Relaxed structures: Sr2SnO4

In Sr2SnO4, one Sn atom in 4 was replaced by Cr, Mn or Ta. All runs used one cell of 28 atoms, in which the atoms and the lattice relaxed.

Cr substituting for Sn in Sr2SnO4 (P42/ncm), 1 in 4, spin-polarized, relaxed in PBEsol:
{"group": "C2/m", "cell": {"a": 8.059, "b": 8.026, "c": 12.359, "beta": 90.02}, "sites": [["Cr", "2a", 0, 0, 0], ["O", "4g", 0, 0.2418, 0], ["O", "4h", 0, 0.2496, 0.5], ["O", "4i", 0.0267, 0, 0.8478], ["O", "4i", 0.0306, 0.5, 0.163], ["O", "4i", 0.2419, 0, 0.018], ["O", "4i", 0.2495, 0, 0.5285], ["O", "8j", 0.2498, 0.2124, 0.334], ["Sn", "2b", 0, 0.5, 0], ["Sn", "4f", 0.25, 0.25, 0.5], ["Sr", "4i", 0.0112, 0, 0.3485], ["Sr", "4i", 0.0122, 0.5, 0.648], ["Sr", "8j", 0.2486, 0.2407, 0.8589]]}

Cr substituting for Sn in Sr2SnO4 (P42/ncm), 1 in 4, spin-polarized, relaxed in r2SCAN:
{"group": "C2/m", "cell": {"a": 7.995, "b": 7.936, "c": 12.687, "beta": 90.13}, "sites": [["Cr", "2a", 0, 0, 0], ["O", "4g", 0, 0.2398, 0], ["O", "4h", 0, 0.2061, 0.5], ["O", "4i", 0.0084, 0.5, 0.8397], ["O", "4i", 0.0084, 0, 0.1512], ["O", "4i", 0.2067, 0.5, 0.507], ["O", "4i", 0.2451, 0, 0.9945], ["O", "8j", 0.248, 0.2598, 0.3353], ["Sn", "2b", 0, 0.5, 0], ["Sn", "4f", 0.25, 0.25, 0.5], ["Sr", "4i", 0.001, 0, 0.3463], ["Sr", "4i", 0.0067, 0.5, 0.349], ["Sr", "8j", 0.2497, 0.2524, 0.8588]]}

Mn substituting for Sn in Sr2SnO4 (P42/ncm), 1 in 4, spin-polarized, relaxed in PBEsol:
{"group": "C2/m", "cell": {"a": 7.919, "b": 7.926, "c": 12.629, "beta": 90.21}, "sites": [["Mn", "2a", 0, 0, 0], ["O", "4g", 0, 0.2397, 0], ["O", "4h", 0, 0.3011, 0.5], ["O", "4i", 0.0147, 0, 0.8477], ["O", "4i", 0.0157, 0.5, 0.16], ["O", "4i", 0.1994, 0, 0.5116], ["O", "4i", 0.2398, 0, 0.0101], ["O", "8j", 0.2469, 0.2339, 0.3341], ["Sn", "2b", 0, 0.5, 0], ["Sn", "4f", 0.25, 0.25, 0.5], ["Sr", "4i", 0.0009, 0.5, 0.3482], ["Sr", "4i", 0.0108, 0, 0.3442], ["Sr", "8j", 0.248, 0.2451, 0.8586]]}

Ta substituting for Sn in Sr2SnO4 (P42/ncm), 1 in 4, relaxed in PBEsol:
{"group": "C2/m", "cell": {"a": 8.221, "b": 8.223, "c": 12.404, "beta": 90.16}, "sites": [["O", "4g", 0, 0.2428, 0], ["O", "4h", 0, 0.2488, 0.5], ["O", "4i", 0.045, 0, 0.8426], ["O", "4i", 0.0468, 0.5, 0.1625], ["O", "4i", 0.2417, 0, 0.0296], ["O", "4i", 0.2497, 0.5, 0.4688], ["O", "8j", 0.2491, 0.2013, 0.3318], ["Sn", "2b", 0, 0.5, 0], ["Sn", "4f", 0.25, 0.25, 0.5], ["Sr", "4i", 0.0167, 0, 0.3551], ["Sr", "4i", 0.0178, 0.5, 0.645], ["Sr", "8j", 0.2494, 0.2648, 0.1487], ["Ta", "2a", 0, 0, 0]]}
